Relaxed structures: Y2ZrP3

In Y2ZrP3, a fraction x of the Zr atoms was replaced by Hf. Every composition used one cell of 12 atoms with 2 of these sites, and the atoms and the lattice relaxed.

Y2ZrP3 (Fmmm), relaxed in r2SCAN (our DFT code):
{"group": "Fmmm", "cell": {"a": 5.54, "b": 5.541, "c": 16.573}, "sites": [["P", "4b", 0, 0, 0.5], ["P", "8i", 0, 0, 0.1616], ["Y", "8i", 0, 0, 0.3334], ["Zr", "4a", 0, 0, 0]]}

Y2ZrP3 (started in Fmmm), relaxed in PBEsol (our DFT code) (doubtful: it relaxed to a cell whose proportions differ from the given one's by over 8%):
{"group": "I4/mmm", "cell": {"a": 3.868, "c": 16.366}, "sites": [["P", "2b", 0, 0, 0.5], ["P", "4e", 0, 0, 0.1618], ["Y", "4e", 0, 0, 0.3332], ["Zr", "2a", 0, 0, 0]]}

Y2ZrP3 (Fmmm), relaxed in vdW-DF2 (VASP):
{"group": "Fmmm", "cell": {"a": 5.652, "b": 5.652, "c": 16.91}, "sites": [["P", "4b", 0, 0, 0.5], ["P", "8i", 0, 0, 0.162], ["Y", "8i", 0, 0, 0.3336], ["Zr", "4a", 0, 0, 0]]}

Y2ZrP3 (Fmmm), relaxed in HISS+SOC (our DFT code):
{"group": "Fmmm", "cell": {"a": 5.514, "b": 5.515, "c": 16.495}, "sites": [["P", "4b", 0, 0, 0.5], ["P", "8i", 0, 0, 0.1614], ["Y", "8i", 0, 0, 0.3334], ["Zr", "4a", 0, 0, 0]]}

Y2ZrP3 (Fmmm), relaxed in HSE06 (our DFT code):
{"group": "Fmmm", "cell": {"a": 5.516, "b": 5.517, "c": 16.501}, "sites": [["P", "4b", 0, 0, 0.5], ["P", "8i", 0, 0, 0.1615], ["Y", "8i", 0, 0, 0.3334], ["Zr", "4a", 0, 0, 0]]}

Y4HfZrP6 (Cmmm), relaxed in PBEsol (our DFT code) (doubtful: it relaxed to a cell whose proportions differ from the given one's by over 8%):
{"group": "Cmmm", "cell": {"a": 5.462, "b": 16.334, "c": 5.461}, "sites": [["Hf", "2a", 0, 0, 0], ["P", "2b", 0, 0.5, 0], ["P", "2d", 0, 0, 0.5], ["P", "4i", 0, 0.1604, 0], ["P", "4j", 0, 0.338, 0.5], ["Y", "4i", 0, 0.3332, 0], ["Y", "4j", 0, 0.167, 0.5], ["Zr", "2c", 0, 0.5, 0.5]]}

Y4HfZrP6 (Cmmm), relaxed in vdW-DF2 (VASP):
{"group": "Cmmm", "cell": {"a": 5.643, "b": 16.867, "c": 5.642}, "sites": [["Hf", "2a", 0, 0, 0], ["P", "2b", 0, 0.5, 0], ["P", "2d", 0, 0, 0.5], ["P", "4i", 0, 0.1602, 0], ["P", "4j", 0, 0.3376, 0.5], ["Y", "4i", 0, 0.3336, 0], ["Y", "4j", 0, 0.1668, 0.5], ["Zr", "2c", 0, 0.5, 0.5]]}

Y4HfZrP6 (Cmmm), relaxed in HISS+SOC (our DFT code):
{"group": "Cmmm", "cell": {"a": 5.507, "b": 16.463, "c": 5.506}, "sites": [["Hf", "2a", 0, 0, 0], ["P", "2b", 0, 0.5, 0], ["P", "2d", 0, 0, 0.5], ["P", "4i", 0, 0.1601, 0], ["P", "4j", 0, 0.3383, 0.5], ["Y", "4i", 0, 0.3334, 0], ["Y", "4j", 0, 0.1669, 0.5], ["Zr", "2c", 0, 0.5, 0.5]]}

Y4HfZrP6 (Cmmm), relaxed in HSE06 (our DFT code):
{"group": "Cmmm", "cell": {"a": 5.51, "b": 16.474, "c": 5.509}, "sites": [["Hf", "2a", 0, 0, 0], ["P", "2b", 0, 0.5, 0], ["P", "2d", 0, 0, 0.5], ["P", "4i", 0, 0.1603, 0], ["P", "4j", 0, 0.3382, 0.5], ["Y", "4i", 0, 0.3334, 0], ["Y", "4j", 0, 0.167, 0.5], ["Zr", "2c", 0, 0.5, 0.5]]}

Y2HfP3 (I4/mmm), relaxed in vdW-DF2 (VASP):
{"group": "I4/mmm", "cell": {"a": 3.983, "c": 16.819}, "sites": [["Hf", "2a", 0, 0, 0], ["P", "2b", 0, 0, 0.5], ["P", "4e", 0, 0, 0.1606], ["Y", "4e", 0, 0, 0.3331]]}

Y2HfP3 (I4/mmm), relaxed in HISS+SOC (our DFT code):
{"group": "I4/mmm", "cell": {"a": 3.889, "c": 16.426}, "sites": [["Hf", "2a", 0, 0, 0], ["P", "2b", 0, 0, 0.5], ["P", "4e", 0, 0, 0.1604], ["Y", "4e", 0, 0, 0.3331]]}
